Relaxed structures: WMoAl10

One point defect at a time was put into WMoAl10: Al vacancy (site 3 of 5); Al vacancy (site 4 of 5); Al vacancy (site 5 of 5). The perfect cell has 36 atoms. Its lattice was held, and the atoms relaxed.

A neutral Al vacancy (site 3 of 5) in WMoAl10 (P312), 36-atom cell, relaxed in PBEsol (VASP):
{"group": "R32", "cell": {"a": 8.449, "c": 26.49}, "sites": [["Al", "6c", 0, 0, 0.1665], ["Al", "9d", 0, 0.3322, 0], ["Al", "9d", 0, 0.6656, 0], ["Al", "9e", 0, 0.6793, 0.5], ["Al", "18f", 0.1043, 0.2177, 0.5809], ["Al", "18f", 0.1076, 0.8866, 0.9166], ["Al", "18f", 0.1084, 0.2207, 0.2496], ["Mo", "9e", 0, 0.3496, 0.5], ["W", "3a", 0, 0, 0], ["W", "6c", 0, 0, 0.334]]}
